Hexagonal MnGa2PbO6 from first principles

MnGa2PbO6 was built from MnGa2GeO6 (P-6m2; itself made from InFeO3 by substitution) by replacing Ge by Pb.

Method
PBEsol: plane-wave DFT (VASP), gave the structure
PET-OMat-S: machine-learned potential, relaxed for itself

Computing times, on virtual CPUs of a shared server
Method | k-points | One run
PBEsol (VASP) | 12×12×3 | 2.9 min on 4 CPUs
revTPSS (VASP) | 12×12×3 | 30 min on 4 CPUs
PET-OMat-S | n/a | under 1 s on 1 CPU
One run is the wall time to compute the 10-atom cell from scratch, at fixed geometry with those k-points, plus any analysis of its bands, orbitals and charges, which differs between methods.

A machine-learned potential finds that this structure, once disturbed, distorts and gains at least 218 meV per atom. The density of states is a broadened average over interpolated bands, and can be 20% or more from the value at the Fermi level itself. PBEsol often misses the gap of magnetic compounds like this one. The formation energy's elemental references include antiferromagnetic fcc Mn. The spins were started parallel, and another order may lie lower.

Properties
Method | Formation energy (eV/atom) | Spin moment per atom (μB) | Volume per atom (Å³) | Density of states at E_F (states/eV per atom)
PBEsol | −1.274 | 0.39 | 12.13 | 0.15
PET-OMat-S | n/a | n/a | 12.63 | n/a

It has no band gap in PBEsol.

Stability
At 0 K, PET-OMat-S finds it unstable against strain.

Structure
The crystal is hexagonal (P-6m2). Its primitive cell in extended XYZ format, in Å:
10
Lattice="3.4271 0 0 -1.7136 2.968 0 0 0 11.9218" pbc="T T T"
O 1.714 0.989 5.961
O 1.714 0.989 0
O 0 1.979 1.893
O 0 0 8.313
O 0 1.979 10.029
O 0 0 3.609
Mn 0 1.979 0
Ga 1.714 0.989 2.713
Ga 1.714 0.989 9.209
Pb 0 0 5.961